Relaxed structures: AgInSe2

Superlattices of AgInSe2 and AgInS2 were built with (0001) interfaces. Each has n planes of Se and then n of S, and n was varied. Each stands free: its atoms and lattice relaxed, so the two kinds of layer share one in-plane lattice. The two pure crystals are given unstrained, in the same structure.

AgInSe2 (R-3m), relaxed in AM05 (VASP):
{"group": "R-3m", "cell": {"a": 3.945, "c": 19.39}, "sites": [["Ag", "3a", 0, 0, 0], ["In", "3b", 0, 0, 0.5], ["Se", "6c", 0, 0, 0.2499]]}

AgInSe2 (R-3m), relaxed in WC (SIESTA):
{"group": "R-3m", "cell": {"a": 3.965, "c": 19.532}, "sites": [["Ag", "3a", 0, 0, 0], ["In", "3b", 0, 0, 0.5], ["Se", "6c", 0, 0, 0.25]]}

AgInSeS (R3m), 1 + 1 superlattice, relaxed in PBEsol (our DFT code):
{"group": "R3m", "cell": {"a": 3.85, "c": 19.066}, "sites": [["Ag", "3a", 0, 0, 0.9969], ["In", "3a", 0, 0, 0.5035], ["S", "3a", 0, 0, 0.2485], ["Se", "3a", 0, 0, 0.751]]}

AgInSeS (R3m), 1 + 1 superlattice, relaxed in AM05 (VASP):
{"group": "R3m", "cell": {"a": 3.853, "c": 19.134}, "sites": [["Ag", "3a", 0, 0, 0.003], ["In", "3a", 0, 0, 0.4965], ["S", "3a", 0, 0, 0.752], ["Se", "3a", 0, 0, 0.2486]]}

AgInSeS (R3m), 1 + 1 superlattice, relaxed in r2SCAN (our DFT code):
{"group": "R3m", "cell": {"a": 3.876, "c": 19.601}, "sites": [["Ag", "3a", 0, 0, 0.9973], ["In", "3a", 0, 0, 0.5032], ["S", "3a", 0, 0, 0.2449], ["Se", "3a", 0, 0, 0.7545]]}

AgInSeS (R3m), 1 + 1 superlattice, relaxed in HSE06 (our DFT code):
{"group": "R3m", "cell": {"a": 3.867, "c": 19.795}, "sites": [["Ag", "3a", 0, 0, 0.0023], ["In", "3a", 0, 0, 0.4968], ["S", "3a", 0, 0, 0.7567], ["Se", "3a", 0, 0, 0.2441]]}

AgInSeS (R3m), 1 + 1 superlattice, relaxed in WC (SIESTA):
{"group": "R3m", "cell": {"a": 3.872, "c": 19.233}, "sites": [["Ag", "3a", 0, 0, 0.004], ["In", "3a", 0, 0, 0.4963], ["S", "3a", 0, 0, 0.7511], ["Se", "3a", 0, 0, 0.2486]]}

AgInSeS (R-3m), 2 + 2 superlattice, unstable to distortion according to a learned potential, relaxed in r2SCAN (our DFT code):
{"group": "R-3m", "cell": {"a": 3.877, "c": 39.187}, "sites": [["Ag", "3a", 0, 0, 0], ["Ag", "3b", 0, 0, 0.5], ["In", "6c", 0, 0, 0.2468], ["S", "6c", 0, 0, 0.124], ["Se", "6c", 0, 0, 0.3788]]}

AgInSeS (R-3m), 2 + 2 superlattice, unstable to distortion according to a learned potential, relaxed in HSE06 (our DFT code):
{"group": "R-3m", "cell": {"a": 3.867, "c": 39.582}, "sites": [["Ag", "3a", 0, 0, 0], ["Ag", "3b", 0, 0, 0.5], ["In", "6c", 0, 0, 0.247], ["S", "6c", 0, 0, 0.1231], ["Se", "6c", 0, 0, 0.3794]]}

AgInSeS (P3m1), 3 + 3 superlattice, relaxed in PBEsol (our DFT code):
{"group": "P3m1", "cell": {"a": 3.846, "c": 19.099}, "sites": [["Ag", "1a", 0, 0, 0.0038], ["Ag", "1b", "1/3", "2/3", 0.3373], ["Ag", "1c", "2/3", "1/3", 0.6558], ["In", "1a", 0, 0, 0.4964], ["In", "1b", "1/3", "2/3", 0.8296], ["In", "1c", "2/3", "1/3", 0.1776], ["S", "1a", 0, 0, 0.2549], ["S", "1b", "1/3", "2/3", 0.5747], ["S", "1c", "2/3", "1/3", 0.4187], ["Se", "1a", 0, 0, 0.744], ["Se", "1b", "1/3", "2/3", 0.0905], ["Se", "1c", "2/3", "1/3", 0.9167]]}

AgInSeS (P3m1), 3 + 3 superlattice, relaxed in r2SCAN (our DFT code):
{"group": "P3m1", "cell": {"a": 3.875, "c": 19.593}, "sites": [["Ag", "1a", 0, 0, 0.0034], ["Ag", "1b", "1/3", "2/3", 0.3367], ["Ag", "1c", "2/3", "1/3", 0.6572], ["In", "1a", 0, 0, 0.4967], ["In", "1b", "1/3", "2/3", 0.8301], ["In", "1c", "2/3", "1/3", 0.1764], ["S", "1a", 0, 0, 0.2513], ["S", "1b", "1/3", "2/3", 0.5715], ["S", "1c", "2/3", "1/3", 0.422], ["Se", "1a", 0, 0, 0.7479], ["Se", "1b", "1/3", "2/3", 0.0941], ["Se", "1c", "2/3", "1/3", 0.9126]]}

AgInSeS (P3m1), 3 + 3 superlattice, relaxed in HSE06 (our DFT code):
{"group": "P3m1", "cell": {"a": 3.867, "c": 19.794}, "sites": [["Ag", "1a", 0, 0, 0.0033], ["Ag", "1b", "1/3", "2/3", 0.3366], ["Ag", "1c", "2/3", "1/3", 0.6577], ["In", "1a", 0, 0, 0.4969], ["In", "1b", "1/3", "2/3", 0.8303], ["In", "1c", "2/3", "1/3", 0.1761], ["S", "1a", 0, 0, 0.2494], ["S", "1b", "1/3", "2/3", 0.5701], ["S", "1c", "2/3", "1/3", 0.4237], ["Se", "1a", 0, 0, 0.7495], ["Se", "1b", "1/3", "2/3", 0.0954], ["Se", "1c", "2/3", "1/3", 0.9111]]}

AgInS2 (R-3m), unstable to distortion according to a learned potential, relaxed in PBEsol (our DFT code):
{"group": "R-3m", "cell": {"a": 3.761, "c": 18.768}, "sites": [["Ag", "3a", 0, 0, 0], ["In", "3b", 0, 0, 0.5], ["S", "6c", 0, 0, 0.2472]]}

AgInS2 (R-3m), unstable to distortion according to a learned potential, relaxed in WC (SIESTA):
{"group": "R-3m", "cell": {"a": 3.783, "c": 18.889}, "sites": [["Ag", "3a", 0, 0, 0], ["In", "3b", 0, 0, 0.5], ["S", "6c", 0, 0, 0.2475]]}
